Relaxed structures: Ni3Fe

In Ni3Fe, every Ni atom was replaced by Co or Pt. Each began in the structure of Ni3Fe, and the atoms and the lattice relaxed within its symmetry.

Co3Fe (Pm-3m), spin-polarized, not the ground state, relaxed in LDA (VASP):
{"group": "Pm-3m", "cell": {"a": 3.387}, "sites": [["Co", "3c", 0, 0.5, 0.5], ["Fe", "1a", 0, 0, 0]]}

Pt3Fe (Pm-3m), spin-polarized, not the ground state, relaxed in LDA (VASP):
{"group": "Pm-3m", "cell": {"a": 3.832}, "sites": [["Fe", "1a", 0, 0, 0], ["Pt", "3c", 0, 0.5, 0.5]]}

Pt3Fe (Pm-3m), spin-polarized, not the ground state, relaxed in r2SCAN (GPAW):
{"group": "Pm-3m", "cell": {"a": 3.898}, "sites": [["Fe", "1a", 0, 0, 0], ["Pt", "3c", 0, 0.5, 0.5]]}
